Monoclinic Mg2SeIBr from first principles

This crystal was built from Mg2SeI2 (P-3m1) by replacing 50% of the I by Br in an ordered pattern.

Structure relaxed by r2SCAN+D3(BJ) in our DFT code. Also run on that structure: the hybrid HSE06+D3(BJ) (VASP). Relaxed separately: rVV10 (our DFT code).

Computing times, on virtual CPUs of a shared AMD EPYC server
Method | k-points | One run
r2SCAN+D3(BJ) (our DFT code) | 7×7×7 | 2.3 min on 2 CPUs
r2SCAN+D3(BJ) (VASP) | 7×7×7 | not given
rVV10 (our DFT code) | 7×7×7 | 2.2 min on 1 CPU
SCAN (VASP) | 7×7×7 | not given
MS0 (VASP) | 7×7×7 | not given
RS-DDH (VASP) | 4×4×4 | not given
HSE06+D3(BJ) (VASP) | 4×4×4 | not given
One run is the wall time to compute the 10-atom cell from scratch, at fixed geometry with those k-points, plus any analysis of its bands, orbitals and charges, which differs between methods. One run of RS-DDH (VASP) leaves out the run for its permittivity.

Spin-orbit coupling is left out of the properties listed below, though the crystal holds I. The formation energy's elemental references include the Br2 molecule and the I2 molecule.

data_Mg2SeIBr
_symmetry_space_group_name_H-M 'C2/m'
_symmetry_Int_Tables_number 12
_cell_length_a 20.516
_cell_length_b 3.932
_cell_length_c 6.764
_cell_angle_alpha 90
_cell_angle_beta 106.16
_cell_angle_gamma 90
loop_
_atom_site_label
_atom_site_fract_x
_atom_site_fract_y
_atom_site_fract_z
Mg1 0.1713 0 0.5211
Mg2 0.6704 0 0.0113
Se1 0.2491 0 0.2502
Br1 0.097 0 0.7867
I1 0.5821 0 0.2756

Property | Method and value
Band gap (eV) | r2SCAN+D3(BJ) gives 3.45, HSE06+D3(BJ) gives 3.74, rVV10 gives 2.62
Formation energy (eV/atom) | r2SCAN+D3(BJ) gives −1.597, rVV10 gives −1.442
Volume per atom (Å³) | r2SCAN+D3(BJ) gives 26.21, rVV10 gives 26.92
Bulk modulus (GPa) | r2SCAN+D3(BJ) gives 26, rVV10 gives 28
Shear modulus (GPa) | r2SCAN+D3(BJ) gives 13, rVV10 gives 13

In r2SCAN+D3(BJ) the gap is nearly direct in this ordered cell; the valence edge is mainly I p and Se p; the conduction edge is mainly Mg s.

At 0 K, rVV10 finds no imaginary vibration at the zone centre.